Relaxed structures: Ti5CuSb2

One point defect at a time was put into Ti5CuSb2: Ti vacancy (15-fold site); Sb-on-Cu antisite. The perfect cell has 32 atoms. Its lattice was held, and the atoms relaxed.

Ti5CuSb2 (C2/c), relaxed in r2SCAN:
{"group": "C2/c", "cell": {"a": 11.594, "b": 10.401, "c": 5.122, "beta": 116.22}, "sites": [["Cu", "4e", 0, 0.0001, 0.75], ["Sb", "8f", 0.1638, 0.3362, 0.6637], ["Ti", "4e", 0, 0.4999, 0.75], ["Ti", "8f", 0.0741, 0.214, 0.074], ["Ti", "8f", 0.214, 0.0741, 0.7141]]}

Ti5CuSb2 (C2/c), relaxed in PBEsol:
{"group": "C2/c", "cell": {"a": 11.507, "b": 10.342, "c": 5.045, "beta": 116.0}, "sites": [["Cu", "4e", 0, 0, 0.75], ["Sb", "8f", 0.1642, 0.3359, 0.664], ["Ti", "4e", 0, 0.4999, 0.75], ["Ti", "8f", 0.0739, 0.2138, 0.0737], ["Ti", "8f", 0.2137, 0.0739, 0.7137]]}

A neutral Ti vacancy (15-fold site) in Ti5CuSb2 (C2/c), 32-atom cell, relaxed in r2SCAN:
31
Lattice="-5.2007 5.2007 -2.5611 -5.2007 -5.2007 -2.5611 0 0 10.2443" pbc="T T T"
Sb -7.018 1.715 -2.571
Ti -5.952 -2.99 -2.525
Ti -8.167 -0.805 -2.533
Ti -5.215 0.094 -1.317
Cu -5.177 5.157 -1.261
Sb -6.832 -1.704 0.001
Ti -2.194 -0.745 0.006
Ti -8.191 0.767 0.028
Sb -3.476 1.704 -0.003
Ti -5.986 2.919 -0.012
Ti -5.207 0.071 1.294
Cu -5.185 5.158 1.26
Ti -5.963 -3.007 2.521
Ti -8.139 -0.776 2.543
Ti -2.183 0.757 2.55
Sb -3.501 -1.687 2.59
Sb -6.916 1.728 2.569
Ti -4.414 2.974 2.562
Cu -5.197 5.189 3.834
Cu -10.389 -0.01 3.861
Ti -5.232 0.026 3.852
Ti -4.458 -3.005 5.122
Sb -6.922 -1.71 5.124
Ti -2.228 -0.757 5.107
Ti -8.177 0.773 5.096
Sb -3.498 1.712 5.126
Ti -5.977 2.969 5.137
Ti -5.237 0.04 6.412
Sb -3.492 -1.675 7.646
Ti -2.206 0.768 7.688
Ti -4.462 2.93 7.686

A neutral Ti vacancy (15-fold site) in Ti5CuSb2 (C2/c), 32-atom cell, relaxed in PBEsol:
31
Lattice="-5.1712 5.1712 -2.5224 -5.1712 -5.1712 -2.5224 0 0 10.0897" pbc="T T T"
Cu -10.309 -0.03 -3.76
Ti -5.918 -2.983 -2.493
Ti -8.109 -0.799 -2.49
Sb -6.989 1.714 -2.532
Ti -5.191 0.092 -1.297
Sb -6.794 -1.707 0.002
Ti -2.176 -0.732 0.005
Ti -8.136 0.753 0.032
Sb -3.457 1.703 -0.002
Ti -5.95 2.914 -0.013
Cu -5.15 5.139 1.239
Ti -5.178 0.065 1.275
Ti -5.932 -2.996 2.49
Sb -3.481 -1.692 2.54
Ti -8.093 -0.769 2.502
Ti -2.182 0.743 2.513
Sb -6.875 1.726 2.532
Ti -4.387 2.968 2.524
Cu -10.325 -0.005 3.798
Ti -5.199 0.016 3.791
Cu -5.168 5.164 3.778
Ti -4.432 -2.985 5.043
Sb -6.887 -1.71 5.046
Ti -2.215 -0.748 5.029
Ti -8.122 0.764 5.017
Sb -3.481 1.707 5.047
Ti -5.946 2.959 5.06
Ti -5.21 0.033 6.318
Sb -3.475 -1.675 7.541
Ti -2.201 0.757 7.57
Ti -4.443 2.919 7.569

A neutral Sb-on-Cu antisite in Ti5CuSb2 (C2/c), 32-atom cell, relaxed in r2SCAN:
32
Lattice="-5.2007 5.2007 -2.5611 -5.2007 -5.2007 -2.5611 0 0 10.2443" pbc="T T T"
Ti -5.97 -2.971 -2.576
Ti -8.103 -0.791 -2.61
Sb -6.903 1.711 -2.584
Ti -5.211 0.001 -1.29
Ti -4.409 -2.899 -0.049
Sb -6.906 -1.708 -0.001
Ti -2.236 -0.77 -0.012
Ti -8.093 0.789 0.037
Sb -3.495 1.697 -0.022
Ti -5.991 2.896 -0.04
Cu -0.008 0 1.23
Sb -5.201 -5.199 1.281
Cu -10.394 0 1.331
Ti -5.201 0 1.281
Ti -2.308 0.789 2.524
Ti -5.992 -2.899 2.61
Sb -3.495 -1.708 2.562
Ti -8.165 -0.77 2.573
Sb -6.907 1.697 2.583
Ti -4.411 2.896 2.601
Ti -5.19 0.001 3.852
Ti -4.431 -2.971 5.137
Sb -6.903 -1.699 5.121
Ti -8.182 0.769 5.117
Sb -3.499 1.711 5.145
Ti -5.969 2.977 5.128
Ti -2.298 -0.791 5.172
Ti -5.201 -0.002 6.403
Cu -5.201 5.199 6.403
Sb -3.498 -1.699 7.684
Ti -2.22 0.769 7.689
Ti -4.433 2.977 7.677

A neutral Sb-on-Cu antisite in Ti5CuSb2 (C2/c), 32-atom cell, relaxed in PBEsol:
32
Lattice="-5.1712 5.1712 -2.5224 -5.1712 -5.1712 -2.5224 0 0 10.0897" pbc="T T T"
Ti -8.061 -0.782 -2.57
Ti -5.935 -2.954 -2.536
Sb -6.869 1.704 -2.544
Ti -5.181 0.001 -1.271
Ti -4.389 -2.885 -0.047
Sb -6.872 -1.703 -0.001
Ti -2.223 -0.763 -0.012
Ti -8.049 0.782 0.034
Sb -3.472 1.693 -0.02
Ti -5.954 2.881 -0.036
Cu -0.009 0 1.204
Sb -5.171 -5.17 1.261
Cu -10.333 0 1.318
Ti -5.171 -0.001 1.261
Sb -3.471 -1.703 2.523
Ti -8.119 -0.763 2.534
Ti -2.293 0.782 2.489
Sb -6.87 1.693 2.543
Ti -5.953 -2.885 2.569
Ti -4.389 2.881 2.559
Ti -5.162 0.001 3.793
Sb -6.868 -1.695 5.045
Ti -8.137 0.761 5.039
Ti -4.408 -2.954 5.059
Ti -2.281 -0.782 5.092
Sb -3.473 1.704 5.066
Ti -5.931 2.961 5.052
Ti -5.171 -0.001 6.306
Cu -5.171 5.17 6.306
Sb -3.474 -1.695 7.568
Ti -2.206 0.761 7.573
Ti -4.411 2.961 7.561
